Relaxed structures: Cd3SeTe2

Films of Cd3SeTe2 with (010) faces were cut to different thicknesses. Each has the bulk's composition, and bare surfaces. Indices refer to the conventional cell of the ordered crystal (Imm2). On the cubic axes of the simpler crystal in which Se and Te aren't told apart, (010) is of the type {110}. The in-plane lattice was held at the bulk's, and all atoms relaxed.

The (010) surface of Cd3SeTe2 (Imm2), 6.7 Å film, relaxed in r2SCAN (VASP):
6
Lattice="6.3998 0 0 0 4.5443 0 0 0 17.4654" pbc="T T F"
Te 1.606 0 6.278
Cd 3.008 2.272 7.016
Cd 0.162 0 8.733
Se 5.01 2.272 8.733
Cd 3.008 2.272 10.45
Te 1.606 0 11.188

The (010) surface of Cd3SeTe2 (Imm2), 6.7 Å film, relaxed in PBEsol (Quantum ESPRESSO):
6
Lattice="6.3485 0 0 0 4.5078 0 0 0 17.4654" pbc="T T F"
Te 1.587 0 6.292
Cd 2.981 2.254 7.05
Cd 0.167 0 8.733
Se 4.983 2.254 8.733
Cd 2.981 2.254 10.416
Te 1.587 0 11.173

The (010) surface of Cd3SeTe2 (Imm2), 13.5 Å film, relaxed in r2SCAN (VASP):
12
Lattice="6.3998 0 0 0 4.5443 0 0 0 24.2141" pbc="T T F"
Te 1.569 0 6.206
Cd 2.874 2.272 7.112
Cd 6.385 0 8.532
Se 4.917 2.272 8.749
Te 1.676 0 10.869
Cd 3.378 2.272 10.956
Cd 0.178 0 13.258
Te 4.876 2.272 13.346
Se 1.717 0 15.465
Cd 3.185 2.272 15.683
Cd 6.074 0 17.102
Te 4.769 2.272 18.008

The (010) surface of Cd3SeTe2 (Imm2), 13.5 Å film, relaxed in PBEsol (Quantum ESPRESSO):
12
Lattice="6.3485 0 0 0 4.5078 0 0 0 24.2141" pbc="T T F"
Te 1.553 0 6.261
Cd 2.849 2.254 7.181
Cd 6.336 0 8.573
Se 4.886 2.254 8.79
Te 1.661 0 10.883
Cd 3.347 2.254 10.963
Cd 0.173 0 13.251
Te 4.835 2.254 13.331
Se 1.712 0 15.425
Cd 3.162 2.254 15.641
Cd 6.024 0 17.033
Te 4.728 2.254 17.953

The (010) surface of Cd3SeTe2 (Imm2), 20.2 Å film, relaxed in r2SCAN (VASP):
18
Lattice="6.3998 0 0 0 4.5443 0 0 0 30.9628" pbc="T T F"
Te 1.527 0 6.178
Cd 2.842 2.272 7.063
Cd 6.363 0 8.518
Se 4.888 2.272 8.693
Te 1.634 0 10.864
Cd 3.333 2.272 10.876
Te 4.864 2.272 13.245
Cd 0.148 0 13.288
Se 1.676 0 15.481
Cd 3.126 2.272 15.481
Cd 0.148 0 17.675
Te 4.864 2.272 17.717
Te 1.634 0 20.098
Cd 3.333 2.272 20.087
Se 4.888 2.272 22.27
Cd 6.363 0 22.445
Cd 2.842 2.272 23.9
Te 1.527 0 24.785

The (010) surface of Cd3SeTe2 (Imm2), 20.2 Å film, relaxed in PBEsol (Quantum ESPRESSO):
18
Lattice="6.3485 0 0 0 4.5078 0 0 0 30.9628" pbc="T T F"
Te 1.513 0 6.266
Cd 2.82 2.254 7.164
Cd 6.315 0 8.593
Se 4.859 2.254 8.766
Te 1.62 0 10.914
Cd 3.304 2.254 10.917
Cd 0.143 0 13.314
Te 4.823 2.254 13.267
Se 1.663 0 15.481
Cd 3.095 2.254 15.481
Cd 0.143 0 17.649
Te 4.823 2.254 17.696
Te 1.62 0 20.048
Cd 3.304 2.254 20.046
Se 4.859 2.254 22.197
Cd 6.315 0 22.37
Cd 2.82 2.254 23.799
Te 1.513 0 24.697
